Relaxed structures: Ta4AlC3

The amount of Cu in Ta4AlC3 was varied, by putting it in place of one Al atom in cells of 48 and 32 atoms. In each cell the atoms and the lattice relaxed.

Cu substituting for Al in Ta4AlC3 (P63/mmc), 16.7% Cu, relaxed in r2SCAN:
{"group": "P-62m", "cell": {"a": 5.407, "c": 24.137}, "sites": [["Al", "2c", "1/3", "2/3", 0], ["Al", "3g", 0, 0.3333, 0.5], ["C", "2e", 0, 0, 0.3573], ["C", "4h", "1/3", "2/3", 0.3573], ["C", "6i", 0, 0.3357, 0.1406], ["C", "6i", 0, 0.6671, 0.2493], ["Cu", "1a", 0, 0, 0], ["Ta", "2e", 0, 0, 0.1935], ["Ta", "4h", "1/3", "2/3", 0.1937], ["Ta", "6i", 0, 0.3334, 0.3044], ["Ta", "6i", 0, 0.6667, 0.4071], ["Ta", "6i", 0, 0.6684, 0.0914]]}

Cu substituting for Al in Ta4AlC3 (P63/mmc), 16.7% Cu, relaxed in PBEsol:
{"group": "P-62m", "cell": {"a": 5.381, "c": 24.031}, "sites": [["Al", "2c", "1/3", "2/3", 0], ["Al", "3g", 0, 0.3333, 0.5], ["C", "2e", 0, 0, 0.3573], ["C", "4h", "1/3", "2/3", 0.3574], ["C", "6i", 0, 0.3356, 0.1405], ["C", "6i", 0, 0.6671, 0.2493], ["Cu", "1a", 0, 0, 0], ["Ta", "2e", 0, 0, 0.1935], ["Ta", "4h", "1/3", "2/3", 0.1938], ["Ta", "6i", 0, 0.3334, 0.3043], ["Ta", "6i", 0, 0.6667, 0.4069], ["Ta", "6i", 0, 0.6685, 0.0915]]}

Cu substituting for Al in Ta4AlC3 (P63/mmc), 16.7% Cu, relaxed in HSE06:
{"group": "P-62m", "cell": {"a": 5.394, "c": 24.116}, "sites": [["Al", "2c", "1/3", "2/3", 0], ["Al", "3g", 0, 0.3333, 0.5], ["C", "2e", 0, 0, 0.3572], ["C", "4h", "1/3", "2/3", 0.3572], ["C", "6i", 0, 0.3356, 0.1411], ["C", "6i", 0, 0.667, 0.2495], ["Cu", "1a", 0, 0, 0], ["Ta", "2e", 0, 0, 0.1937], ["Ta", "4h", "1/3", "2/3", 0.194], ["Ta", "6i", 0, 0.3333, 0.3045], ["Ta", "6i", 0, 0.6667, 0.4068], ["Ta", "6i", 0, 0.6677, 0.092]]}

Cu substituting for Al in Ta4AlC3 (P63/mmc), 25% Cu, relaxed in r2SCAN:
{"group": "P-6m2", "cell": {"a": 3.125, "c": 48.015}, "sites": [["Al", "1b", 0, 0, 0.5], ["Al", "2h", "1/3", "2/3", 0.2483], ["C", "2g", 0, 0, 0.1766], ["C", "2g", 0, 0, 0.3198], ["C", "2h", "1/3", "2/3", 0.0677], ["C", "2h", "1/3", "2/3", 0.4284], ["C", "2i", "2/3", "1/3", 0.1226], ["C", "2i", "2/3", "1/3", 0.3741], ["Cu", "1a", 0, 0, 0], ["Ta", "2g", 0, 0, 0.0946], ["Ta", "2g", 0, 0, 0.4019], ["Ta", "2h", "1/3", "2/3", 0.1499], ["Ta", "2h", "1/3", "2/3", 0.3463], ["Ta", "2i", "2/3", "1/3", 0.0432], ["Ta", "2i", "2/3", "1/3", 0.2019], ["Ta", "2i", "2/3", "1/3", 0.2949], ["Ta", "2i", "2/3", "1/3", 0.4533]]}

Cu substituting for Al in Ta4AlC3 (P63/mmc), 25% Cu, relaxed in PBEsol:
{"group": "P-6m2", "cell": {"a": 3.11, "c": 47.813}, "sites": [["Al", "1b", 0, 0, 0.5], ["Al", "2h", "1/3", "2/3", 0.2482], ["C", "2g", 0, 0, 0.1767], ["C", "2g", 0, 0, 0.3197], ["C", "2h", "1/3", "2/3", 0.0676], ["C", "2h", "1/3", "2/3", 0.4285], ["C", "2i", "2/3", "1/3", 0.1225], ["C", "2i", "2/3", "1/3", 0.3741], ["Cu", "1a", 0, 0, 0], ["Ta", "2g", 0, 0, 0.0946], ["Ta", "2g", 0, 0, 0.4018], ["Ta", "2h", "1/3", "2/3", 0.1499], ["Ta", "2h", "1/3", "2/3", 0.3463], ["Ta", "2i", "2/3", "1/3", 0.0432], ["Ta", "2i", "2/3", "1/3", 0.2018], ["Ta", "2i", "2/3", "1/3", 0.2949], ["Ta", "2i", "2/3", "1/3", 0.4532]]}

Cu substituting for Al in Ta4AlC3 (P63/mmc), 25% Cu, relaxed in HSE06:
{"group": "P-6m2", "cell": {"a": 3.118, "c": 47.996}, "sites": [["Al", "1b", 0, 0, 0.5], ["Al", "2h", "1/3", "2/3", 0.2488], ["C", "2g", 0, 0, 0.1772], ["C", "2g", 0, 0, 0.3202], ["C", "2h", "1/3", "2/3", 0.0686], ["C", "2h", "1/3", "2/3", 0.4285], ["C", "2i", "2/3", "1/3", 0.1234], ["C", "2i", "2/3", "1/3", 0.3743], ["Cu", "1a", 0, 0, 0], ["Ta", "2g", 0, 0, 0.0955], ["Ta", "2g", 0, 0, 0.4021], ["Ta", "2h", "1/3", "2/3", 0.1507], ["Ta", "2h", "1/3", "2/3", 0.3466], ["Ta", "2i", "2/3", "1/3", 0.0443], ["Ta", "2i", "2/3", "1/3", 0.2024], ["Ta", "2i", "2/3", "1/3", 0.2954], ["Ta", "2i", "2/3", "1/3", 0.4533]]}
